Relaxed structures: BaTi2HfO6

Hydrostatic pressure was applied to BaTi2HfO6. The atoms and the lattice relaxed at each pressure.

BaTi2HfO6 (P4/mmm), at 4 GPa, relaxed in r2SCAN (VASP):
{"group": "P4/mmm", "cell": {"a": 3.899, "c": 7.639}, "sites": [["Ba", "1c", 0.5, 0.5, 0], ["Hf", "1d", 0.5, 0.5, 0.5], ["O", "1a", 0, 0, 0], ["O", "1b", 0, 0, 0.5], ["O", "4i", 0, 0.5, 0.2896], ["Ti", "2g", 0, 0, 0.2607]]}

BaTi2HfO6 (P4/mmm), at 4 GPa, relaxed in PBEsol (VASP):
{"group": "P4/mmm", "cell": {"a": 3.872, "c": 7.6}, "sites": [["Ba", "1c", 0.5, 0.5, 0], ["Hf", "1d", 0.5, 0.5, 0.5], ["O", "1a", 0, 0, 0], ["O", "1b", 0, 0, 0.5], ["O", "4i", 0, 0.5, 0.2891], ["Ti", "2g", 0, 0, 0.2598]]}

BaTi2HfO6 (P4/mmm), at 8 GPa, relaxed in r2SCAN (VASP):
{"group": "P4/mmm", "cell": {"a": 3.874, "c": 7.596}, "sites": [["Ba", "1c", 0.5, 0.5, 0], ["Hf", "1d", 0.5, 0.5, 0.5], ["O", "1a", 0, 0, 0], ["O", "1b", 0, 0, 0.5], ["O", "4i", 0, 0.5, 0.2891], ["Ti", "2g", 0, 0, 0.2599]]}

BaTi2HfO6 (P4/mmm), at 8 GPa, relaxed in PBEsol (VASP):
{"group": "P4/mmm", "cell": {"a": 3.847, "c": 7.557}, "sites": [["Ba", "1c", 0.5, 0.5, 0], ["Hf", "1d", 0.5, 0.5, 0.5], ["O", "1a", 0, 0, 0], ["O", "1b", 0, 0, 0.5], ["O", "4i", 0, 0.5, 0.2886], ["Ti", "2g", 0, 0, 0.259]]}

BaTi2HfO6 (P4/mmm), at 16 GPa, relaxed in r2SCAN (VASP):
{"group": "P4/mmm", "cell": {"a": 3.83, "c": 7.52}, "sites": [["Ba", "1c", 0.5, 0.5, 0], ["Hf", "1d", 0.5, 0.5, 0.5], ["O", "1a", 0, 0, 0], ["O", "1b", 0, 0, 0.5], ["O", "4i", 0, 0.5, 0.2885], ["Ti", "2g", 0, 0, 0.2587]]}

BaTi2HfO6 (P4/mmm), at 16 GPa, relaxed in PBEsol (VASP):
{"group": "P4/mmm", "cell": {"a": 3.804, "c": 7.483}, "sites": [["Ba", "1c", 0.5, 0.5, 0], ["Hf", "1d", 0.5, 0.5, 0.5], ["O", "1a", 0, 0, 0], ["O", "1b", 0, 0, 0.5], ["O", "4i", 0, 0.5, 0.2881], ["Ti", "2g", 0, 0, 0.2578]]}
